Relaxed structures from a DFT study of Sn on Al's site in LaAlO3 (R-3c)

They can include metastable forms and reference structures, such as a clean host or a free molecule. Learned potentials proposed many of the starting structures, and made any amorphous part.

A periodic cell (Al15La16O48Sn, charge +1), relaxed in r2SCAN:
80
Lattice="-5.3688 3.0997 8.7405 -5.3688 -3.0997 -8.7405 0 -6.1993 8.7405" pbc="T T T"
La -5.368 -3.099 -5.394
Al -2.685 -1.55 -4.369
O -5.24 -4.641 -3.283
O -6.766 -2.429 -3.278
O -4.087 -2.213 -3.267
Al -5.369 -3.1 -2.19
La -5.357 -6.104 -1.114
O -6.658 -3.978 -1.109
O -3.975 -3.779 -1.098
La -7.974 -1.609 -1.111
O -5.485 -1.559 -1.091
La -2.775 -1.584 -1.112
Al -2.686 -4.65 0.001
Al -5.369 0 0
Sn 0 0 0.002
O -2.515 -3.06 1.046
O -5.083 -7.669 1.132
O -6.764 -5.579 1.053
O -4.079 -5.24 1.139
O -7.867 -3.133 1.122
La -5.369 -3.102 1.117
O -9.471 -1.045 1.144
O -4.147 -0.907 1.129
O -6.813 -0.644 1.065
O -1.533 -0.559 1.159
Al -5.361 -6.17 2.205
Al -8.033 -1.572 2.206
Al -2.714 -1.556 2.207
O -6.649 -7.144 3.228
O -1.242 -2.19 3.243
O -8.231 0.014 3.25
O -3.963 -6.807 3.334
La -2.687 -4.651 3.288
La -8.054 -4.646 3.286
O -5.569 -4.648 3.29
O -9.285 -2.48 3.323
O -3.942 -2.504 3.272
O -6.612 -2.166 3.284
La -5.368 0 3.289
O -2.878 -0.033 3.344
Al -5.369 -3.099 4.373
Al -0.001 -3.1 4.371
Al -2.685 1.55 4.37
O -7.862 -6.166 5.398
O -1.454 -3.719 5.418
O -6.777 0.607 5.409
La -5.371 -6.2 5.455
O -2.509 -6.214 5.492
O -9.498 -4.01 5.499
O -4.127 -4.035 5.459
O -6.798 -3.696 5.47
O -5.171 -1.55 5.454
La -2.687 -1.552 5.455
La -8.054 -1.549 5.454
O -4.09 0.945 5.514
Al -8.026 -4.644 6.535
Al -2.705 -4.628 6.537
Al -5.378 -0.027 6.538
O -9.206 -5.641 7.583
O -6.593 -5.294 7.612
O -1.268 -5.155 7.6
La -5.37 -3.1 7.625
O -2.872 -3.068 7.62
O -6.66 -0.96 7.603
O -5.657 1.471 7.612
O -3.924 -5.557 7.677
O -8.224 -3.14 7.695
O -3.976 -0.622 7.689
Al -2.685 -1.55 8.741
O -5.254 -4.641 9.833
O -6.764 -2.42 9.839
La -7.963 -4.618 9.854
La -2.765 -4.591 9.852
O -4.082 -2.222 9.851
La -5.382 -0.097 9.857
Al -5.371 -3.1 10.932
O -6.653 -3.986 12.009
O -3.973 -3.77 12.02
O -5.5 -1.56 12.025
La -5.372 -3.102 14.137

A periodic cell (Al39La40O120Sn, charge +1), relaxed in r2SCAN:
200
Lattice="-2.6844 -4.6495 13.1107 8.0532 7.7492 8.7405 -13.4219 1.5498 4.3702" pbc="T T T"
Sn -0.001 0.001 0
La -5.381 0.001 3.286
O -2.88 -0.016 3.316
O -1.266 2.168 3.265
O 1.425 2.495 3.311
La -0.001 -0.003 3.363
Al -2.693 1.549 4.375
Al -8.044 1.554 4.37
La -2.691 -1.55 5.47
O -6.795 0.639 5.472
O -1.42 0.64 5.467
O -9.482 0.916 5.452
O -4.115 0.938 5.475
O 1.258 0.909 5.464
O -7.901 3.103 5.471
La -5.369 3.102 5.467
O -2.519 3.105 5.453
La -0.003 3.103 5.469
O 2.852 3.093 5.475
Al -5.366 0.004 6.556
Al -0.001 0 6.572
Al -2.684 4.649 6.556
Al 2.67 4.638 6.55
O -3.934 -0.627 7.632
O -10.905 1.557 7.641
La -2.688 1.552 7.644
O -9.317 3.741 7.643
O -3.951 3.731 7.634
O 1.411 3.738 7.642
La 5.276 6.158 7.621
O -6.622 -0.918 7.652
O -1.258 -0.914 7.655
O -9.295 -0.622 7.653
La -8.041 1.548 7.654
O -5.536 1.548 7.656
O -0.159 1.547 7.654
O -6.634 4.015 7.657
O -1.27 4.008 7.652
O 4.09 4.004 7.655
Al -8.053 -1.55 8.74
Al -2.687 -1.543 8.736
Al -10.739 3.104 8.746
Al -5.364 3.098 8.738
Al -0.001 3.099 8.74
O -1.433 -2.463 9.843
O -4.134 -2.161 9.8
O -13.267 0.006 9.831
La -10.735 -0.003 9.84
O -7.887 -0.002 9.839
La -5.374 0.011 9.825
O -2.525 0.003 9.839
La 0.008 0.015 9.831
O -9.471 2.183 9.825
O -4.098 2.191 9.825
O 1.271 2.196 9.829
O -6.788 2.468 9.842
O -1.414 2.462 9.837
La -8.058 4.64 9.832
O -5.184 4.642 9.822
La -2.677 4.64 9.822
O 0.157 4.648 9.83
La 2.674 4.639 9.839
O -1.424 6.835 9.841
O 3.91 6.821 9.85
O 1.249 7.109 9.818
O 6.519 7.165 9.891
Al -5.395 -3.076 10.901
Al 2.684 1.55 10.926
Al -8.056 1.551 10.93
Al -2.683 1.568 10.919
Al -5.376 6.165 10.899
Al 0.014 6.191 10.917
Al 5.334 6.186 10.951
O -3.963 -3.616 11.966
O -10.896 -1.557 12.029
O -0.171 -1.557 12.033
La -13.408 -1.546 12.009
La -8.067 -1.542 12.01
O -5.561 -1.524 11.999
La -2.676 -1.448 11.993
O -9.321 0.629 12.011
O 1.414 0.633 12.005
O -3.955 0.657 12.015
O -11.999 0.912 12.016
O -6.641 0.928 12.033
O -1.271 0.909 12.019
La -10.739 3.098 12.018
O -8.236 3.089 12.028
La -5.37 3.086 12.011
O -2.842 3.108 12.01
La 0.004 3.1 12.025
O 2.52 3.09 12.026
O -6.64 5.241 11.993
O -1.262 5.296 12.014
O 4.107 5.257 12.021
O -3.951 5.569 12.031
O 1.427 5.555 12.01
O -5.63 7.671 11.973
La -2.603 7.688 11.991
O -0.139 7.746 12.017
Al -10.737 0.007 13.11
Al -5.378 0.006 13.11
Al 0.004 0.01 13.114
Al -8.057 4.64 13.107
Al -2.676 4.644 13.111
Al 2.684 4.644 13.112
La -10.726 -3.1 14.193
O -7.914 -3.095 14.204
La -5.451 -3.039 14.228
O -2.424 -3.021 14.249
O -9.48 -0.903 14.212
O -4.103 -0.919 14.191
O -12.159 -0.608 14.202
O -6.791 -0.646 14.208
O -1.413 -0.592 14.228
La -8.057 1.55 14.197
O -5.212 1.541 14.213
O -10.572 1.559 14.196
La -2.681 1.564 14.209
O 0.183 1.56 14.195
La 2.685 1.551 14.203
O -6.782 3.74 14.202
O -1.413 3.723 14.189
O 3.947 3.738 14.206
O -9.467 4.017 14.217
O -4.098 3.992 14.206
O 1.267 4.021 14.211
La -5.377 6.098 14.229
O -7.883 6.207 14.188
O -2.493 6.174 14.222
La 0.013 6.192 14.21
O 2.845 6.207 14.192
O -4.091 8.266 14.255
Al -13.387 -1.536 15.271
Al -8.067 -1.542 15.304
Al -2.678 -1.515 15.322
Al -5.37 3.082 15.303
Al 0.002 3.099 15.291
Al -2.658 7.726 15.32
O -14.573 -2.516 16.33
O -9.303 -2.459 16.403
O -11.964 -2.172 16.372
O -6.628 -2.185 16.379
La -10.728 0.012 16.383
O -8.209 0.002 16.392
La -5.375 0.006 16.401
O -2.869 0.007 16.4
La 0.002 0.009 16.39
O -6.638 2.187 16.385
O -1.267 2.182 16.38
O -9.323 2.454 16.393
O -3.955 2.458 16.396
O 1.418 2.466 16.396
La -8.056 4.635 16.391
O -5.527 4.646 16.383
La -2.68 4.639 16.396
O 5.215 4.645 16.39
O -0.168 4.652 16.381
La 2.682 4.652 16.383
O -3.919 6.811 16.422
O -6.62 7.112 16.378
Al 2.685 1.545 17.476
Al -8.052 1.55 17.483
Al -2.689 1.551 17.485
Al -5.366 6.194 17.485
La -13.33 -1.509 18.601
O -12.145 0.645 18.568
O -6.783 0.642 18.57
O -1.42 0.634 18.565
O -9.463 0.911 18.581
O -4.102 0.918 18.588
O 1.263 0.909 18.578
O -7.893 3.102 18.569
La -5.363 3.098 18.578
O -2.517 3.102 18.565
La -0.012 3.1 18.566
O 2.852 3.092 18.581
O -4.119 5.277 18.589
O 1.241 5.271 18.568
O -6.795 5.564 18.567
O -1.432 5.567 18.568
Al -10.724 0.011 19.671
Al -2.687 4.646 19.666
Al -8.052 4.65 19.651
O -10.906 1.557 20.747
O -3.938 3.711 20.747
O -1.258 4.01 20.749
La -8.05 1.544 20.756
O -5.534 1.544 20.769
La -2.683 1.546 20.755
O -0.152 1.547 20.751
O -9.311 3.74 20.757
O 1.428 3.734 20.769
O -6.633 4.011 20.755
Al -5.361 3.101 21.846
Al -0.01 3.096 21.851
O -9.479 2.154 22.91
La -8.054 4.653 22.859
O -5.174 4.667 22.904
O -6.787 2.481 22.956

A periodic cell (Al15La16O48Sn, charge +1), relaxed in r2SCAN:
80
Lattice="-5.3688 3.0997 8.7405 -5.3688 -3.0997 -8.7405 0 -6.1993 8.7405" pbc="T T T"
La -5.375 -3.101 -5.38
O -5.325 -4.589 -3.367
O -4.106 -2.197 -3.283
O -6.775 -2.335 -3.195
Al -5.361 -3.105 -2.189
O -3.944 -3.878 -1.199
La -5.368 -6.119 -1.14
O -6.628 -4.002 -1.096
La -7.972 -1.625 -1.12
La -2.739 -1.589 -1.126
O -5.399 -1.627 -1.005
Al -5.365 -0.006 -0.006
O -5.277 -7.542 0.937
O -8.036 -3.029 0.98
O -2.601 -3.002 0.954
O -6.839 -0.619 1.049
O -4.096 -5.216 1.126
La -5.364 -3.102 1.095
O -1.566 -0.541 1.122
O -6.794 -5.397 1.208
O -4.175 -0.811 1.229
O -9.501 -0.821 1.337
Al -5.362 -6.172 2.195
Al -8.031 -1.57 2.205
Al -2.711 -1.559 2.199
O -6.588 -2.335 3.137
O -1.214 -2.29 3.138
O -6.629 -7.165 3.233
O -3.94 -7 3.157
La -2.691 -4.664 3.274
La -8.031 -4.646 3.276
O -9.26 -2.51 3.331
O -3.914 -2.528 3.281
La -5.374 -0.01 3.273
O -5.421 -4.746 3.415
O -8.056 -0.089 3.4
O -2.775 -0.099 3.421
Al -5.367 -3.105 4.367
Al -8.05 1.545 4.366
Al -2.682 1.544 4.365
O -7.957 -6.112 5.309
O -2.675 -6.12 5.331
O -5.312 -1.463 5.316
O -1.47 -3.7 5.4
La -5.356 -6.201 5.459
O -6.82 -3.683 5.45
La -2.704 -1.566 5.454
La -8.043 -1.548 5.458
O -4.104 0.955 5.499
O -9.519 -3.92 5.593
O -4.143 -3.875 5.594
O -6.79 0.79 5.575
Al -8.023 -4.652 6.532
Al -2.7 -4.639 6.525
Al -5.368 -0.039 6.538
O -1.231 -5.39 7.391
O -6.558 -5.399 7.502
O -3.936 -0.816 7.524
O -9.168 -5.671 7.607
La -5.367 -3.11 7.631
O -6.635 -0.995 7.606
O -3.892 -5.591 7.68
O -8.131 -3.209 7.777
O -2.694 -3.182 7.752
O -5.456 1.331 7.793
Al -8.051 -1.555 8.735
Al -2.681 -1.556 8.736
Sn -5.366 3.094 8.735
O -5.333 -4.585 9.734
O -4.105 -2.211 9.825
La -7.996 -4.622 9.857
La -2.757 -4.587 9.852
O -6.787 -2.333 9.927
La -5.362 -0.09 9.873
Al -5.371 -3.108 10.92
O -3.957 -3.878 11.924
O -6.626 -4.016 12.013
O -5.41 -1.622 12.095
Al -5.366 -0.007 13.104
La -5.355 -3.109 14.105

A periodic cell (Al39La40O120Sn, charge +1), relaxed in r2SCAN:
200
Lattice="-2.6844 -4.6495 13.1107 8.0532 7.7492 8.7405 -13.4219 1.5498 4.3702" pbc="T T T"
Sn 0 0 0
O 1.443 2.422 3.237
O -1.249 2.144 3.267
O -2.844 -0.053 3.368
La 0.004 -0.002 3.371
Al -2.691 1.548 4.375
Al -8.047 1.555 4.368
O -9.503 0.941 5.447
O -2.546 3.139 5.404
O 2.807 3.137 5.411
La -2.693 -1.549 5.468
O -6.817 0.684 5.528
O -1.436 0.681 5.519
O 1.243 0.933 5.464
O -4.132 0.963 5.471
La -5.374 3.108 5.463
La -0.004 3.109 5.474
Al 2.671 4.64 6.55
Al -5.366 0.004 6.556
Al -0.001 0 6.575
Al -2.684 4.649 6.555
O -9.272 -0.688 7.581
O -3.913 -0.674 7.571
La -2.686 1.548 7.643
O -9.304 3.718 7.643
O -3.937 3.706 7.632
O 1.427 3.715 7.643
O -6.618 3.957 7.596
O -1.254 3.964 7.603
O 4.112 3.953 7.595
La 5.289 6.156 7.62
O -6.602 -0.945 7.657
O -1.242 -0.939 7.66
O -10.846 1.506 7.718
La -8.044 1.547 7.652
O -5.499 1.508 7.713
O -0.127 1.514 7.702
O 2.572 6.158 7.695
Al -8.053 -1.55 8.74
Al -2.69 -1.543 8.734
Al -10.735 3.102 8.748
Al -5.366 3.1 8.735
Al 0 3.099 8.739
O -4.157 -2.134 9.789
O -13.3 0.038 9.787
La -10.73 0.004 9.844
O -7.935 0.045 9.774
La -5.381 0.013 9.824
O -2.568 0.039 9.786
La 0 0.018 9.83
O -6.798 2.492 9.845
O -1.427 2.482 9.835
La -8.059 4.643 9.828
La -2.683 4.64 9.821
La 2.675 4.643 9.839
O -5.23 4.689 9.755
O 0.126 4.681 9.781
O 1.231 7.135 9.814
O -1.458 -2.423 9.901
O -9.486 2.249 9.896
O -4.114 2.247 9.882
O 1.254 2.236 9.878
O -1.442 6.877 9.891
O 3.889 6.865 9.909
O 6.497 7.2 9.88
Al -5.396 -3.078 10.898
Al -8.056 1.551 10.931
Al -2.683 1.566 10.919
Al 2.685 1.55 10.925
Al -5.374 6.162 10.9
Al 0.015 6.19 10.915
Al 5.337 6.189 10.947
O -3.927 -3.707 11.857
La -13.412 -1.551 12.013
La -8.062 -1.545 12.012
La -2.678 -1.459 11.983
O -9.306 0.603 12.015
O -3.943 0.635 12.015
O 1.426 0.609 12.004
O -11.979 0.868 11.964
O -6.624 0.862 11.966
O -1.258 0.851 11.961
La -10.733 3.098 12.022
La -5.365 3.08 12.012
La 0.003 3.098 12.018
O -6.627 5.209 11.986
O 4.129 5.233 12.023
O -1.243 5.275 12.019
O -3.93 5.494 11.958
O 1.445 5.512 11.958
La -2.606 7.676 11.993
La 2.679 7.744 12.027
O -10.865 -1.594 12.079
O -5.5 -1.576 12.069
O -0.138 -1.597 12.09
O -8.192 3.043 12.093
O -2.792 3.06 12.072
O 2.548 3.056 12.075
O -5.562 7.6 12.071
O -0.11 7.71 12.066
Al -10.738 0.004 13.112
Al -5.377 0.008 13.112
Al 0 0.011 13.113
Al -8.053 4.639 13.108
Al -2.676 4.641 13.109
Al 2.686 4.645 13.109
O -2.49 -2.95 14.15
O -10.602 1.594 14.146
O -5.26 1.589 14.149
O 0.139 1.606 14.128
O -7.915 6.247 14.131
O 2.811 6.243 14.141
La -10.728 -3.093 14.194
O -7.941 -3.06 14.155
La -5.449 -3.028 14.229
O -12.182 -0.584 14.199
O -6.81 -0.626 14.202
O -1.425 -0.56 14.235
La -8.055 1.553 14.204
La -2.686 1.57 14.211
La 2.681 1.552 14.199
O -9.479 4.041 14.217
O -4.109 4.014 14.207
O 1.253 4.046 14.206
La -5.376 6.107 14.237
O -2.553 6.225 14.152
La 0.007 6.194 14.21
O -9.498 -0.861 14.264
O -4.123 -0.845 14.263
O -6.795 3.8 14.26
O -1.429 3.788 14.255
O 3.927 3.782 14.257
O -4.125 8.356 14.364
Al -13.39 -1.54 15.274
Al -8.068 -1.541 15.306
Al -2.679 -1.513 15.32
Al -5.37 3.083 15.302
Al 0.004 3.098 15.291
Al -2.657 7.727 15.323
O -14.55 -2.551 16.341
O -11.941 -2.216 16.311
O -6.61 -2.226 16.331
O -9.307 2.413 16.343
O -3.939 2.402 16.34
O 1.434 2.4 16.325
O -6.595 7.072 16.32
O -9.284 -2.486 16.408
La -10.728 0.008 16.381
O -8.179 -0.032 16.44
La -5.371 0.009 16.399
La 0.006 0.004 16.394
O -6.626 2.168 16.386
O -1.254 2.157 16.377
La -8.053 4.632 16.392
O -5.485 4.611 16.434
La -2.672 4.635 16.398
O -0.118 4.605 16.447
La 2.677 4.646 16.378
O 5.247 4.611 16.434
O -3.896 6.783 16.432
O -2.823 -0.04 16.466
Al -2.686 1.549 17.485
Al 2.682 1.547 17.473
Al -8.053 1.55 17.481
Al -5.363 6.192 17.487
O -10.626 -1.508 18.526
O -7.926 3.136 18.519
O -2.554 3.141 18.508
O 2.793 3.143 18.503
La -13.343 -1.507 18.6
O -12.165 0.697 18.626
O -6.799 0.685 18.618
O -1.434 0.692 18.625
O -9.48 0.935 18.579
O -4.116 0.943 18.588
O 1.251 0.931 18.577
La -5.367 3.101 18.578
La -0.009 3.102 18.568
O -4.14 5.323 18.649
O 1.219 5.337 18.64
O -6.811 5.588 18.561
O -1.452 5.595 18.563
Al -8.052 4.649 19.647
Al -10.723 0.009 19.671
Al -2.686 4.645 19.665
La -8.048 1.541 20.748
O -6.617 3.968 20.702
O -1.235 3.965 20.692
O -10.86 1.511 20.81
O -5.507 1.51 20.817
La -2.679 1.542 20.757
O -9.296 3.716 20.757
O -3.921 3.686 20.75
O 1.45 3.709 20.774
Al -5.363 3.101 21.846
Al -0.006 3.095 21.853
La -8.057 4.65 22.849
O -5.207 4.702 22.854
O -9.496 2.227 22.984
O -6.804 2.505 22.955

A periodic cell (Al15La16O48Sn, charge +1), relaxed in HSE06:
80
Lattice="-5.3688 3.0997 8.7405 -5.3688 -3.0997 -8.7405 0 -6.1993 8.7405" pbc="T T T"
La -5.367 -3.099 -5.395
Al -2.685 -1.55 -4.369
O -5.21 -4.637 -3.286
O -6.779 -2.451 -3.277
O -4.099 -2.186 -3.262
Al -5.369 -3.1 -2.189
La -5.354 -6.101 -1.114
O -6.651 -3.998 -1.114
O -3.966 -3.764 -1.098
La -7.976 -1.61 -1.109
O -5.506 -1.563 -1.086
La -2.778 -1.584 -1.111
Al -2.685 -4.65 0.001
Al -5.37 0 0.001
Sn -0.001 -0.001 0
O -2.49 -3.059 1.043
O -5.059 -7.675 1.12
O -6.776 -5.596 1.055
O -4.09 -5.218 1.143
O -7.842 -3.126 1.116
La -5.369 -3.102 1.123
O -9.488 -1.059 1.139
O -4.155 -0.926 1.128
O -6.823 -0.619 1.07
O -1.536 -0.531 1.16
Al -5.362 -6.176 2.202
Al -8.036 -1.569 2.204
Al -2.709 -1.555 2.205
O -6.639 -7.167 3.228
O -1.231 -2.17 3.246
O -3.952 -6.789 3.332
O -5.592 -4.655 3.293
La -8.052 -4.644 3.288
La -2.688 -4.648 3.292
O -9.277 -2.504 3.317
O -3.932 -2.524 3.267
O -6.603 -2.147 3.283
O -8.255 0.01 3.256
La -5.368 -0.001 3.288
O -2.901 -0.037 3.346
Al -5.37 -3.1 4.371
Al -0.001 -3.1 4.371
Al -2.685 1.55 4.371
O -7.838 -6.163 5.396
O -1.462 -3.698 5.426
La -8.053 -1.549 5.45
O -5.148 -1.546 5.45
O -6.788 0.589 5.41
La -5.371 -6.196 5.456
O -2.483 -6.21 5.485
O -4.136 -4.052 5.459
O -9.508 -4.03 5.497
O -6.808 -3.674 5.475
La -2.688 -1.557 5.453
O -4.1 0.966 5.515
Al -8.029 -4.645 6.538
Al -2.704 -4.631 6.539
Al -5.377 -0.025 6.54
O -9.204 -5.667 7.582
O -6.585 -5.274 7.614
O -1.251 -5.14 7.603
La -5.369 -3.101 7.62
O -2.897 -3.073 7.626
O -6.648 -0.983 7.599
O -5.681 1.474 7.622
O -3.916 -5.582 7.673
O -8.248 -3.141 7.698
O -3.963 -0.604 7.688
Al -2.685 -1.55 8.742
O -5.234 -4.637 9.829
O -6.773 -2.435 9.84
La -7.961 -4.617 9.853
La -2.766 -4.587 9.85
O -4.089 -2.201 9.856
La -5.385 -0.097 9.857
Al -5.37 -3.099 10.931
O -6.641 -4.013 12.005
O -3.96 -3.749 12.019
O -5.53 -1.563 12.029
La -5.37 -3.103 14.137

A periodic cell (Al15La16O48Sn, net moment 1 μB), relaxed in HSE06:
80
Lattice="-5.3688 3.0997 8.7405 -5.3688 -3.0997 -8.7405 0 -6.1993 8.7405" pbc="T T T"
La -5.361 -3.094 -5.381
Al -2.685 -1.55 -4.369
O -5.232 -4.566 -3.382
O -6.714 -2.32 -3.266
O -4.043 -2.163 -3.174
Al -5.369 -3.1 -2.185
O -6.712 -4.027 -1.209
La -5.368 -6.119 -1.134
O -4.023 -3.877 -1.105
La -7.982 -1.603 -1.111
La -2.76 -1.584 -1.114
O -5.49 -1.643 -0.974
Al -2.686 -4.65 0.001
Al -5.369 0 0.001
Sn 0 0 0.002
O -5.135 -7.55 0.941
O -2.514 -2.985 0.947
O -7.902 -3.024 0.98
O -6.717 -5.422 1.098
La -5.37 -3.1 1.111
O -4.05 -0.773 1.117
O -4.02 -5.192 1.237
O -9.362 -0.82 1.165
O -6.716 -0.603 1.201
O -1.417 -0.521 1.309
Al -5.362 -6.173 2.195
Al -8.026 -1.567 2.209
Al -2.706 -1.552 2.208
O -6.703 -7.184 3.131
O -9.373 -2.513 3.188
O -4.017 -2.522 3.162
O -4.017 -6.974 3.27
La -8.039 -4.639 3.28
La -2.692 -4.642 3.288
O -6.688 -2.325 3.27
O -1.325 -2.32 3.261
La -5.373 -0.012 3.282
O -5.528 -4.743 3.414
O -8.184 -0.089 3.41
O -2.872 -0.105 3.451
Al -5.369 -3.1 4.372
Al -0.001 -3.1 4.371
Al -2.686 1.55 4.371
O -7.867 -6.095 5.291
O -2.555 -6.11 5.333
O -5.212 -1.456 5.329
La -5.365 -6.185 5.462
O -9.415 -3.881 5.481
O -4.051 -3.874 5.472
La -8.048 -1.558 5.455
La -2.7 -1.56 5.462
O -6.722 0.774 5.472
O -6.722 -3.678 5.58
O -1.365 -3.687 5.555
O -4.036 0.984 5.612
Al -8.033 -4.648 6.534
Al -2.712 -4.633 6.533
Al -5.378 -0.026 6.547
O -9.323 -5.678 7.433
O -4.022 -5.598 7.541
O -6.719 -1.009 7.506
O -6.69 -5.428 7.626
O -1.376 -5.38 7.577
La -5.369 -3.103 7.63
O -4.024 -0.779 7.645
O -8.225 -3.215 7.795
O -2.837 -3.176 7.763
O -5.605 1.351 7.802
Al -2.685 -1.55 8.741
O -5.249 -4.557 9.716
O -6.716 -2.323 9.847
La -7.979 -4.617 9.856
La -2.758 -4.598 9.854
La -5.371 -0.078 9.877
O -4.028 -2.173 9.95
Al -5.37 -3.1 10.927
O -6.696 -4.037 11.915
O -4.025 -3.879 12.008
O -5.507 -1.634 12.124
La -5.379 -3.108 14.121

A periodic cell (Al15La16O48Sn, charge +1), relaxed in DD-RSH-CAM:
80
Lattice="-5.3688 3.0997 8.7405 -5.3688 -3.0997 -8.7405 0 -6.1993 8.7405" pbc="T T T"
La -5.368 -3.096 -5.391
Al -2.685 -1.55 -4.369
O -5.216 -4.637 -3.285
O -6.777 -2.447 -3.276
O -4.096 -2.192 -3.262
Al -5.369 -3.1 -2.188
La -5.354 -6.1 -1.114
O -6.651 -3.995 -1.113
O -3.968 -3.766 -1.098
La -7.974 -1.611 -1.111
O -5.503 -1.562 -1.087
La -2.776 -1.583 -1.112
Al -2.685 -4.65 0.001
Al -5.37 0 0.001
Sn -0.001 0 0.001
O -2.5 -3.06 1.047
O -5.072 -7.673 1.123
O -6.774 -5.589 1.058
O -4.088 -5.225 1.139
O -7.852 -3.125 1.113
La -5.37 -3.103 1.124
O -9.48 -1.05 1.14
O -4.15 -0.92 1.126
O -6.818 -0.625 1.072
O -1.531 -0.545 1.161
Al -5.361 -6.175 2.203
Al -8.036 -1.571 2.205
Al -2.711 -1.554 2.206
O -6.641 -7.158 3.231
O -1.237 -2.175 3.249
O -3.952 -6.797 3.329
O -5.579 -4.653 3.292
La -8.048 -4.642 3.289
La -2.688 -4.648 3.291
O -9.284 -2.497 3.315
O -3.938 -2.515 3.268
O -6.607 -2.157 3.283
O -8.247 0.008 3.259
La -5.367 -0.003 3.29
O -2.893 -0.034 3.343
Al -5.37 -3.1 4.371
Al -0.001 -3.1 4.371
Al -2.685 1.55 4.371
O -7.846 -6.166 5.399
O -1.456 -3.702 5.428
O -5.16 -1.547 5.45
O -6.787 0.597 5.414
La -5.371 -6.197 5.453
O -2.492 -6.207 5.483
O -9.503 -4.025 5.494
O -4.132 -4.042 5.459
O -6.801 -3.685 5.474
La -8.05 -1.554 5.451
La -2.691 -1.557 5.454
O -4.099 0.958 5.511
Al -8.028 -4.645 6.537
Al -2.704 -4.629 6.538
Al -5.378 -0.026 6.539
O -9.208 -5.656 7.582
O -6.589 -5.28 7.617
O -1.259 -5.15 7.601
La -5.37 -3.098 7.618
O -2.888 -3.075 7.629
O -6.652 -0.974 7.603
O -5.667 1.473 7.619
O -3.921 -5.574 7.671
O -8.24 -3.139 7.695
O -3.966 -0.611 7.685
Al -2.685 -1.55 8.741
O -5.237 -4.637 9.83
O -6.771 -2.434 9.84
La -7.963 -4.614 9.854
La -2.765 -4.591 9.853
O -4.087 -2.205 9.855
La -5.385 -0.1 9.857
Al -5.37 -3.1 10.931
O -6.643 -4.009 12.004
O -3.962 -3.752 12.018
O -5.523 -1.563 12.027
La -5.372 -3.104 14.133

A periodic cell (Al15La16O48Sn, net moment 1 μB), relaxed in DD-RSH-CAM:
80
Lattice="-5.3688 3.0997 8.7405 -5.3688 -3.0997 -8.7405 0 -6.1993 8.7405" pbc="T T T"
La -5.362 -3.091 -5.377
Al -2.685 -1.55 -4.369
O -5.238 -4.568 -3.378
O -6.713 -2.32 -3.267
O -4.043 -2.17 -3.178
Al -5.369 -3.1 -2.184
O -6.713 -4.02 -1.206
La -5.366 -6.116 -1.133
O -4.025 -3.878 -1.104
La -7.98 -1.601 -1.116
La -2.76 -1.586 -1.115
O -5.483 -1.641 -0.978
Al -2.685 -4.65 0.001
Al -5.37 0 0.001
Sn -0.001 0 0.001
O -5.149 -7.55 0.948
O -7.912 -3.024 0.981
O -2.523 -2.99 0.954
O -6.716 -5.415 1.1
La -5.371 -3.102 1.11
O -4.045 -0.771 1.112
O -4.019 -5.203 1.229
O -9.353 -0.811 1.164
O -6.71 -0.612 1.201
O -1.413 -0.539 1.308
Al -5.362 -6.171 2.196
Al -8.026 -1.566 2.209
Al -2.708 -1.553 2.21
O -6.704 -7.172 3.138
O -9.38 -2.501 3.188
O -4.023 -2.511 3.165
O -4.018 -6.977 3.269
La -8.039 -4.639 3.281
La -2.694 -4.641 3.284
O -6.692 -2.33 3.272
O -1.331 -2.324 3.267
La -5.37 -0.013 3.281
O -5.517 -4.739 3.41
O -8.175 -0.088 3.409
O -2.863 -0.101 3.444
Al -5.37 -3.1 4.371
Al -0.001 -3.1 4.371
Al -2.685 1.549 4.371
O -7.877 -6.1 5.299
O -2.565 -6.112 5.334
O -5.222 -1.46 5.332
La -5.37 -6.187 5.462
O -9.409 -3.876 5.476
O -4.046 -3.87 5.47
La -8.044 -1.56 5.458
La -2.702 -1.56 5.461
O -6.721 0.777 5.473
O -6.716 -3.689 5.577
O -1.359 -3.698 5.555
O -4.035 0.973 5.605
Al -8.032 -4.646 6.533
Al -2.713 -4.634 6.533
Al -5.377 -0.029 6.546
O -9.327 -5.661 7.435
O -4.029 -5.588 7.542
O -6.72 -0.996 7.514
O -6.695 -5.43 7.63
O -1.386 -5.388 7.578
La -5.369 -3.099 7.63
O -4.024 -0.785 7.643
O -8.216 -3.21 7.789
O -2.827 -3.176 7.761
O -5.589 1.35 7.795
Al -2.685 -1.55 8.741
O -5.255 -4.559 9.72
O -6.713 -2.322 9.846
La -7.978 -4.613 9.858
La -2.758 -4.6 9.859
O -4.026 -2.181 9.947
La -5.373 -0.084 9.876
Al -5.37 -3.1 10.927
O -6.696 -4.031 11.92
O -4.027 -3.879 12.009
O -5.501 -1.632 12.12
La -5.378 -3.108 14.118
